Relaxed structures: YIr3

Films of YIr3 with (100) faces were cut to different thicknesses. Each has the bulk's composition, and bare surfaces. The in-plane lattice was held at the bulk's, and all atoms relaxed.

YIr3 (C2/m), relaxed in r2SCAN+rVV10:
{"group": "C2/m", "cell": {"a": 9.152, "b": 5.235, "c": 9.161, "beta": 108.27}, "sites": [["Ir", "2d", 0, 0.5, 0.5], ["Ir", "4i", 0.0732, 0.5, 0.2349], ["Ir", "4i", 0.1812, 0.5, 0.0018], ["Ir", "8j", 0.1703, 0.2503, 0.7488], ["Y", "2a", 0, 0, 0], ["Y", "4i", 0.137, 0, 0.4177]]}

The (100) surface of YIr3 (C2/m), 4.3 Å film, relaxed in r2SCAN:
12
Lattice="5.2501 0 0 0 9.1881 0 0 0 15.9202" pbc="T T F"
Y 2.625 4.114 6.569
Ir 1.402 1.213 6.837
Ir 3.848 1.213 6.837
Ir 0 8.186 6.795
Ir 0 5.691 7.016
Ir 0 3.096 7.96
Y 2.625 7.69 7.96
Ir 0 0.5 8.904
Ir 1.402 4.979 9.083
Ir 3.848 4.979 9.083
Ir 0 7.193 9.125
Y 2.625 2.078 9.352

The (100) surface of YIr3 (C2/m), 4.3 Å film, relaxed in PBEsol:
12
Lattice="5.2235 0 0 0 9.1264 0 0 0 15.9202" pbc="T T F"
Y 2.612 4.086 6.584
Ir 1.392 1.202 6.832
Ir 3.832 1.202 6.832
Ir 0 8.132 6.796
Ir 0 5.647 7.022
Ir 0 3.075 7.96
Y 2.612 7.638 7.96
Ir 0 0.502 8.898
Ir 1.392 4.948 9.088
Ir 3.832 4.948 9.088
Ir 0 7.144 9.124
Y 2.612 2.063 9.336

The (100) surface of YIr3 (C2/m), 4.3 Å film, relaxed in r2SCAN+rVV10:
12
Lattice="5.2354 0 0 0 9.1593 0 0 0 15.9202" pbc="T T F"
Y 2.618 4.1 6.565
Ir 1.397 1.208 6.834
Ir 3.838 1.208 6.834
Ir 0 8.16 6.795
Ir 0 5.67 7.019
Ir 0 3.086 7.96
Y 2.618 7.666 7.96
Ir 0 0.502 8.901
Ir 1.397 4.964 9.086
Ir 3.838 4.964 9.086
Ir 0 7.172 9.125
Y 2.618 2.072 9.355

The (100) surface of YIr3 (C2/m), 8.6 Å film, relaxed in r2SCAN:
24
Lattice="5.2501 0 0 0 9.1881 0 0 0 20.2118" pbc="T T F"
Ir 0 8.123 6.523
Ir 1.369 1.194 6.603
Ir 3.881 1.194 6.603
Y 2.625 4.183 6.707
Ir 0 5.789 7.305
Ir 0 3.108 7.749
Y 2.625 7.783 7.846
Ir 0 0.35 8.66
Y 2.625 1.91 9.157
Ir 1.304 4.815 9.351
Ir 3.946 4.815 9.351
Ir 0 7.097 9.7
Ir 2.625 6.784 10.512
Ir 1.321 9.066 10.86
Ir 3.929 9.066 10.86
Y 0 2.783 11.054
Ir 2.625 4.343 11.552
Y 0 6.098 12.365
Ir 2.625 1.586 12.463
Ir 2.625 8.092 12.907
Y 0 0.51 13.505
Ir 1.256 3.5 13.609
Ir 3.994 3.5 13.609
Ir 2.625 5.759 13.689

The (100) surface of YIr3 (C2/m), 8.6 Å film, relaxed in PBEsol:
24
Lattice="5.2235 0 0 0 9.1264 0 0 0 20.2118" pbc="T T F"
Ir 0 8.076 6.546
Ir 1.363 1.188 6.615
Ir 3.86 1.188 6.615
Y 2.612 4.147 6.726
Ir 0 5.747 7.314
Ir 0 3.085 7.762
Y 2.612 7.735 7.874
Ir 0 0.367 8.67
Y 2.612 1.902 9.17
Ir 1.304 4.783 9.349
Ir 3.92 4.783 9.349
Ir 0 7.051 9.679
Ir 2.612 6.737 10.533
Ir 1.308 9.005 10.863
Ir 3.915 9.005 10.863
Y 0 2.76 11.042
Ir 2.612 4.295 11.542
Y 0 6.053 12.338
Ir 2.612 1.576 12.449
Ir 2.612 8.041 12.898
Y 0 0.515 13.486
Ir 1.248 3.474 13.596
Ir 3.975 3.474 13.596
Ir 2.612 5.712 13.666

The (100) surface of YIr3 (C2/m), 8.6 Å film, relaxed in r2SCAN+rVV10:
24
Lattice="5.2354 0 0 0 9.1593 0 0 0 20.2118" pbc="T T F"
Ir 0 8.095 6.528
Ir 1.366 1.188 6.607
Ir 3.87 1.188 6.607
Y 2.618 4.171 6.707
Ir 0 5.767 7.312
Ir 0 3.09 7.761
Y 2.618 7.756 7.854
Ir 0 0.351 8.66
Y 2.618 1.908 9.161
Ir 1.302 4.798 9.354
Ir 3.933 4.798 9.354
Ir 0 7.074 9.698
Ir 2.618 6.763 10.514
Ir 1.316 9.039 10.858
Ir 3.92 9.039 10.858
Y 0 2.77 11.051
Ir 2.618 4.327 11.552
Y 0 6.081 12.357
Ir 2.618 1.588 12.45
Ir 2.618 8.071 12.899
Y 0 0.508 13.505
Ir 1.252 3.491 13.605
Ir 3.983 3.491 13.605
Ir 2.618 5.743 13.684

The (100) surface of YIr3 (C2/m), 12.9 Å film, relaxed in r2SCAN:
36
Lattice="5.2501 0 0 0 9.1881 0 0 0 24.5034" pbc="T T F"
Ir 0 8.078 6.463
Ir 1.371 1.156 6.557
Ir 3.88 1.156 6.557
Y 2.625 4.137 6.644
Ir 0 5.744 7.278
Ir 0 3.072 7.706
Y 2.625 7.75 7.81
Ir 0 0.299 8.602
Y 2.625 1.894 9.109
Ir 1.328 4.763 9.306
Ir 3.923 4.763 9.306
Ir 0 7.057 9.6
Ir 2.625 6.731 10.533
Ir 1.33 9.002 10.784
Ir 3.92 9.002 10.784
Y 0 2.771 11.058
Ir 2.625 4.318 11.593
Ir 2.625 1.597 12.252
Y 0 6.191 12.252
Ir 2.625 8.065 12.911
Y 0 0.424 13.445
Ir 1.33 3.381 13.719
Ir 3.92 3.381 13.719
Ir 2.625 5.652 13.971
Ir 0 5.326 14.903
Ir 1.328 7.62 15.198
Ir 3.923 7.62 15.198
Y 2.625 1.301 15.395
Ir 0 2.896 15.902
Y 2.625 4.633 16.694
Ir 0 0.122 16.797
Ir 0 6.639 17.225
Ir 1.371 2.039 17.946
Ir 3.88 2.039 17.946
Y 2.625 8.246 17.859
Ir 0 4.304 18.04

The (100) surface of YIr3 (C2/m), 12.9 Å film, relaxed in PBEsol:
36
Lattice="5.2235 0 0 0 9.1264 0 0 0 24.5034" pbc="T T F"
Ir 0 8.035 6.498
Ir 1.364 1.154 6.581
Ir 3.859 1.154 6.581
Y 2.612 4.108 6.677
Ir 0 5.705 7.296
Ir 0 3.057 7.731
Y 2.612 7.703 7.851
Ir 0 0.322 8.624
Y 2.612 1.889 9.129
Ir 1.323 4.738 9.319
Ir 3.901 4.738 9.319
Ir 0 7.018 9.594
Ir 2.612 6.689 10.559
Ir 1.319 8.946 10.796
Ir 3.904 8.946 10.796
Y 0 2.747 11.056
Ir 2.612 4.282 11.592
Ir 2.612 1.587 12.252
Y 0 6.15 12.252
Ir 2.612 8.018 12.911
Y 0 0.426 13.448
Ir 1.319 3.354 13.707
Ir 3.904 3.354 13.707
Ir 2.612 5.611 13.945
Ir 0 5.282 14.91
Ir 1.323 7.562 15.184
Ir 3.901 7.562 15.184
Y 2.612 1.284 15.374
Ir 0 2.851 15.879
Y 2.612 4.596 16.652
Ir 0 0.117 16.773
Ir 0 6.595 17.208
Y 2.612 8.192 17.827
Ir 1.364 2.019 17.923
Ir 3.859 2.019 17.923
Ir 0 4.264 18.005

The (100) surface of YIr3 (C2/m), 12.9 Å film, relaxed in r2SCAN+rVV10:
36
Lattice="5.2354 0 0 0 9.1593 0 0 0 24.5034" pbc="T T F"
Ir 0 8.053 6.474
Ir 1.367 1.152 6.567
Ir 3.868 1.152 6.567
Y 2.618 4.127 6.651
Ir 0 5.724 7.291
Ir 0 3.059 7.725
Y 2.618 7.725 7.826
Ir 0 0.302 8.609
Y 2.618 1.892 9.118
Ir 1.324 4.748 9.316
Ir 3.911 4.748 9.316
Ir 0 7.036 9.605
Ir 2.618 6.71 10.541
Ir 1.325 8.976 10.788
Ir 3.91 8.976 10.788
Y 0 2.759 11.06
Ir 2.618 4.303 11.597
Ir 2.618 1.592 12.252
Y 0 6.172 12.252
Ir 2.618 8.041 12.907
Y 0 0.426 13.444
Ir 1.325 3.368 13.716
Ir 3.91 3.368 13.716
Ir 2.618 5.634 13.962
Ir 0 5.308 14.898
Ir 1.324 7.596 15.187
Ir 3.911 7.596 15.187
Y 2.618 1.293 15.385
Ir 0 2.883 15.894
Y 2.618 4.619 16.678
Ir 0 0.126 16.779
Ir 0 6.62 17.212
Ir 1.367 2.033 17.936
Ir 3.868 2.033 17.936
Y 2.618 8.217 17.852
Ir 0 4.291 18.029
